Relaxed structures: AlPS4

Sheets with different numbers of (001) layers were taken from layered AlPS4, stacked as in the bulk. Indices refer to the conventional cell of the ordered crystal (C2/m). Each sheet stands free in vacuum, and its atoms and in-plane lattice relaxed.

A sheet of AlPS4 (C2/m), 1 layer, relaxed in HSE06+D3 (VASP):
12
Lattice="6.5199 0.0189 0 -2.4356 6.0479 0 0 0 16.6817" pbc="T T F"
S 2.152 0.579 6.503
S 4.358 3.856 6.503
S 1.103 3.666 7.158
P -0.617 4.824 7.336
S 5.344 0.811 7.439
Al 0.991 1.472 8.341
Al 3.094 4.595 8.341
S -1.26 5.256 9.243
P 4.701 1.243 9.345
S 2.982 2.401 9.523
S -0.273 2.211 10.178
S 1.933 5.488 10.178

A sheet of AlPS4 (C2/m), 1 layer, relaxed in rVV10 (our DFT code):
12
Lattice="6.6137 -0.0051 0 -2.4931 6.1258 0 0 0 16.6817" pbc="T T F"
S 2.194 0.59 6.484
S 4.399 3.866 6.484
S 1.117 3.695 7.122
P -0.637 4.876 7.324
S 5.425 0.795 7.415
Al 1.003 1.49 8.341
Al 3.117 4.631 8.341
S -1.305 5.326 9.266
P 4.758 1.244 9.358
S 3.003 2.426 9.56
S -0.278 2.255 10.198
S 1.927 5.53 10.198

A sheet of AlPS4 (C2/m), 1 layer, relaxed in r2SCAN+D3(BJ) (our DFT code):
12
Lattice="6.5403 -0.0156 0 -2.4752 6.0538 0 0 0 16.6817" pbc="T T F"
S 2.17 0.577 6.504
S 4.347 3.81 6.504
S 1.087 3.655 7.153
P -0.645 4.822 7.343
S 5.37 0.772 7.424
Al 0.992 1.473 8.341
Al 3.073 4.565 8.341
P 4.71 1.216 9.339
S -1.305 5.266 9.257
S 2.978 2.383 9.529
S -0.282 2.228 10.177
S 1.895 5.461 10.177

A sheet of AlPS4 (C2/m), 2 layers, relaxed in HSE06+D3 (VASP):
24
Lattice="6.5224 0.0144 0 -2.4407 6.0485 0 0 0 22.7973" pbc="T T F"
S 2.154 0.577 6.374
S 4.358 3.85 6.374
S 1.101 3.664 7.03
P -0.619 4.822 7.209
S 5.348 0.805 7.303
Al 0.992 1.468 8.21
Al 3.094 4.591 8.21
S -1.264 5.256 9.116
P 4.701 1.241 9.207
S 2.981 2.399 9.388
S -0.276 2.213 10.038
S 1.928 5.486 10.038
S 2.047 0.65 12.759
S 4.25 3.922 12.759
S 0.993 3.737 13.409
P -0.727 4.895 13.591
S 5.238 0.879 13.682
Al 0.88 1.544 14.588
Al 2.982 4.667 14.588
S -1.374 5.331 15.495
P 4.593 1.313 15.588
S 2.873 2.471 15.768
S -0.383 2.285 16.423
S 1.82 5.558 16.423

A sheet of AlPS4 (C2/m), 2 layers, relaxed in rVV10 (our DFT code):
24
Lattice="6.6243 -0.0023 0 -2.4945 6.1367 0 0 0 22.7973" pbc="T T F"
S 2.209 0.581 6.482
S 4.423 3.869 6.482
S 1.129 3.697 7.119
P -0.625 4.878 7.325
S 5.447 0.79 7.397
Al 1.015 1.483 8.332
Al 3.137 4.636 8.332
P 4.769 1.247 9.335
S -1.296 5.33 9.267
S 3.013 2.429 9.543
S -0.278 2.255 10.178
S 1.937 5.543 10.178
S 2.084 0.665 12.62
S 4.298 3.954 12.62
S 1.007 3.779 13.254
S 5.316 0.878 13.53
P -0.749 4.962 13.462
Al 0.883 1.572 14.465
Al 3.006 4.725 14.465
S -1.426 5.418 15.4
P 4.646 1.33 15.473
S 2.891 2.511 15.678
S -0.402 2.339 16.316
S 1.811 5.627 16.316

A sheet of AlPS4 (C2/m), 2 layers, relaxed in r2SCAN+D3(BJ) (our DFT code):
24
Lattice="6.544 -0.0144 0 -2.4755 6.0577 0 0 0 22.7973" pbc="T T F"
S 2.179 0.571 6.498
S 4.359 3.809 6.498
S 1.094 3.655 7.148
P -0.638 4.821 7.34
S 5.381 0.769 7.407
Al 0.998 1.467 8.33
Al 3.085 4.567 8.33
P 4.713 1.218 9.318
S -1.299 5.266 9.254
S 2.981 2.384 9.51
S -0.282 2.227 10.156
S 1.899 5.466 10.156
S 2.062 0.65 12.642
S 4.242 3.889 12.642
S 0.979 3.732 13.287
S 5.26 0.85 13.543
P -0.753 4.898 13.479
Al 0.876 1.549 14.467
Al 2.963 4.649 14.467
S -1.421 5.348 15.39
P 4.599 1.295 15.458
S 2.867 2.461 15.65
S -0.398 2.307 16.299
S 1.781 5.545 16.299

A sheet of AlPS4 (C2/m), 3 layers, relaxed in HSE06+D3 (VASP):
36
Lattice="6.5217 0.0166 0 -2.4384 6.0488 0 0 0 28.913" pbc="T T F"
S 2.158 0.574 6.271
S 4.364 3.85 6.271
S 1.105 3.663 6.926
P -0.614 4.82 7.106
S 5.351 0.805 7.197
Al 0.995 1.466 8.105
Al 3.099 4.592 8.105
S -1.259 5.255 9.012
P 4.703 1.241 9.1
S 2.984 2.398 9.283
S -0.274 2.211 9.931
S 1.931 5.487 9.931
S 2.051 0.646 12.634
S 4.257 3.922 12.634
S 0.996 3.736 13.281
S 5.24 0.879 13.544
P -0.721 4.893 13.466
Al 0.881 1.541 14.456
Al 2.987 4.669 14.456
P 4.59 1.317 15.446
S -1.372 5.331 15.369
S 2.872 2.474 15.632
S -0.388 2.288 16.279
S 1.818 5.564 16.279
S 1.937 0.723 18.982
S 4.143 3.999 18.982
S 0.885 3.812 19.63
P -0.834 4.969 19.813
S 5.127 0.955 19.901
Al 0.769 1.618 20.808
Al 2.874 4.744 20.808
S -1.483 5.405 21.716
P 4.482 1.39 21.807
S 2.763 2.547 21.987
S -0.495 2.36 22.642
S 1.711 5.636 22.642

A sheet of AlPS4 (C2/m), 3 layers, relaxed in rVV10 (our DFT code):
36
Lattice="6.6267 -0.0003 0 -2.4935 6.1397 0 0 0 28.913" pbc="T T F"
S 2.219 0.575 6.494
S 4.435 3.867 6.494
S 1.139 3.694 7.131
P -0.615 4.875 7.337
S 5.458 0.787 7.408
Al 1.023 1.478 8.343
Al 3.149 4.635 8.343
P 4.78 1.243 9.345
S -1.286 5.327 9.28
S 3.024 2.425 9.554
S -0.269 2.25 10.188
S 1.948 5.542 10.188
S 2.097 0.657 12.616
S 4.313 3.95 12.616
S 1.018 3.776 13.249
S 5.33 0.873 13.514
P -0.737 4.957 13.46
Al 0.893 1.563 14.456
Al 3.021 4.723 14.456
S -1.415 5.414 15.399
P 4.652 1.329 15.453
S 2.896 2.511 15.664
S -0.399 2.337 16.297
S 1.818 5.629 16.297
S 1.967 0.744 18.725
S 4.183 4.037 18.725
S 0.891 3.861 19.359
S 5.201 0.96 19.633
P -0.865 5.043 19.568
Al 0.765 1.651 20.57
Al 2.891 4.809 20.57
S -1.543 5.5 21.505
P 4.53 1.412 21.576
S 2.775 2.593 21.782
S -0.52 2.419 22.419
S 1.696 5.711 22.419

A sheet of AlPS4 (C2/m), 3 layers, relaxed in r2SCAN+D3(BJ) (our DFT code):
36
Lattice="6.5458 -0.0145 0 -2.4763 6.0594 0 0 0 28.913" pbc="T T F"
S 2.186 0.567 6.495
S 4.367 3.806 6.495
S 1.1 3.652 7.144
P -0.632 4.818 7.336
S 5.389 0.764 7.402
Al 1.004 1.463 8.326
Al 3.092 4.564 8.326
P 4.721 1.214 9.312
S -1.294 5.264 9.251
S 2.988 2.381 9.506
S -0.276 2.224 10.15
S 1.905 5.464 10.15
S 2.069 0.644 12.636
S 4.251 3.885 12.636
S 0.985 3.729 13.281
S 5.269 0.845 13.526
P -0.747 4.895 13.476
Al 0.881 1.543 14.456
Al 2.972 4.648 14.456
P 4.6 1.295 15.437
S -1.415 5.345 15.387
S 2.869 2.461 15.632
S -0.398 2.305 16.277
S 1.784 5.546 16.277
S 1.948 0.726 18.763
S 4.13 3.967 18.763
S 0.865 3.81 19.407
P -0.868 4.976 19.601
S 5.147 0.927 19.662
Al 0.762 1.626 20.587
Al 2.849 4.727 20.587
S -1.536 5.427 21.511
P 4.485 1.373 21.576
S 2.753 2.539 21.769
S -0.514 2.385 22.418
S 1.667 5.624 22.418
